Zr2Ag3PdSn2 (Pn-3m)

This crystal was modelled from ZrPd2Sn (Fm-3m) by replacing 75% of the Pd by Ag in an ordered pattern.

Structure relaxed by r2SCAN in our DFT code. Relaxed separately: the hybrid HSE06 (our DFT code), PBEsol (our DFT code) and the machine-learned potential MACE-MPA-0.

Computing times, on virtual CPUs of a shared AMD EPYC server
Method | k-points | One run
r2SCAN (our DFT code) | 5×5×5 | 56 s on 1 CPU
r2SCAN (VASP) | 5×5×5 | not given
PBEsol (our DFT code) | 5×5×5 | 28 s on 1 CPU
mBEEF (VASP) | 5×5×5 | not given
SCAN (VASP) | 5×5×5 | not given
HISS (our DFT code) | 5×5×5 | 72 s on 12 CPUs
HSE06 (our DFT code) | 5×5×5 | 44 s on 12 CPUs
MACE-MPA-0 | n/a | under 1 s on 1 CPU
One run is the wall time to compute the 16-atom cell from scratch, at fixed geometry with those k-points, plus any analysis of its bands, orbitals and charges, which differs between methods.

A machine-learned potential finds that this structure, once disturbed, distorts and gains at least 64 meV per atom. HSE06 tends to make a metal's bands too wide and its moments too large, so a GGA is often nearer to measurement. The density of states is a broadened average over interpolated bands, and can be 20% or more from the value at the Fermi level itself.

Method | Formation energy (eV/atom) | Volume per atom (Å³) | Bulk modulus (GPa) | Density of states within 0.4 eV of E_F (states/eV per atom)
r2SCAN | −0.201 | 19.13 | n/a | 0.45
HSE06 | −0.256 | 19.10 | n/a | 0.36
PBEsol | −0.265 | 18.67 | n/a | 0.51
MACE-MPA-0 | −0.238 | 19.40 | 113 | n/a

It has no band gap in r2SCAN. It has none in HISS or HSE06 either.

At 0 K, PBEsol finds it unstable, with imaginary vibration at the zone centre (down to 43i cm⁻¹).

The crystal is cubic (Pn-3m). Its primitive cell in POSCAR format:
Zr2Ag3PdSn2
1.0
-6.7395 0 0
0 0 6.7395
0 6.7395 0
Zr Pd Ag Sn
4 2 6 4
Direct
0 0 0
0 0.5 0.5
0.5 0 0.5
0.5 0.5 0
0.75 0.25 0.25
0.25 0.75 0.75
0.75 0.75 0.75
0.25 0.25 0.75
0.25 0.75 0.25
0.25 0.25 0.25
0.75 0.75 0.25
0.75 0.25 0.75
0.5 0.5 0.5
0.5 0 0
0 0.5 0
0 0 0.5